Nb2Ir2In (P4/mbm)

Nb2Ir2In was derived from Nb2Co2In (P4/mbm) by replacing Co by Ir.

Method
VASP relaxed the cell in r2SCAN, with PBE PAW potentials (Nb_sv, In_d, Ir), a 450 eV cutoff, Gaussian smearing of 0.1 eV. A copy was also relaxed with PBEsol (VASP), the machine-learned potential MACE-MPA-0 and BEEF-vdW (VASP).

Computing times, on virtual CPUs of a shared Intel Xeon server
Method | k-points | One run
r2SCAN (VASP) | 5×5×11 | not given
r2SCAN (GPAW) | 5×5×11 | 17 min on 8 CPUs
PBEsol (VASP) | 5×5×11 | not given
BEEF-vdW (VASP) | 5×5×11 | not given
LAK (VASP) | 5×5×11 | not given
MACE-MPA-0 | n/a | under 1 s on 1 CPU
PBEsol+DMFT (w2dynamics) | 12×4×4 | not given
One run is the wall time to compute the 10-atom cell from scratch, at fixed geometry with those k-points, plus any analysis of its bands, orbitals and charges, which differs between methods. DMFT's k-points and times are for primitive cells, which can have fewer atoms, and one run covers its bands and all the iterations of its loop.

BEEF-vdW is a GGA with nonlocal correlation for dispersion forces, fitted with surface chemistry in mind. The density of states is a broadened average over interpolated bands, and can be 20% or more from the value at the Fermi level itself.

Structure
data_Nb2Ir2In
_symmetry_space_group_name_H-M 'P4/mbm'
_symmetry_Int_Tables_number 127
_cell_length_a 7.709
_cell_length_b 7.709
_cell_length_c 2.944
_cell_angle_alpha 90
_cell_angle_beta 90
_cell_angle_gamma 90
loop_
_atom_site_label
_atom_site_fract_x
_atom_site_fract_y
_atom_site_fract_z
Ir1 0.129 0.371 0.5
Nb1 0.3364 0.1636 0
In1 0 0 0.5

Stability
At 0 K, MACE-MPA-0 finds no imaginary vibration in a supercell of 40 atoms.

Properties
Property | r2SCAN | PBEsol | MACE-MPA-0 | BEEF-vdW
Formation energy (eV/atom) | −0.490 | −0.405 | −0.371 | −0.374
Volume per atom (Å³) | 17.50 | 17.15 | 17.70 | 17.86
Bulk modulus (GPa) | n/a | n/a | 167 | n/a
Density of states at E_F (states/eV per atom) | 0.53 | 0.56 | n/a | 0.59

It has no band gap in r2SCAN, and the states at the Fermi level are mainly Nb d and Ir d. Dynamical mean-field theory (PBEsol+DMFT in w2dynamics; U = 3 eV and J = 0.48 eV on Nb d) describes the paramagnet at 600 K. Such results depend on U and J. The paramagnet is a Fermi liquid. It has a mass enhancement of 1.1 and no large unscreened d moment.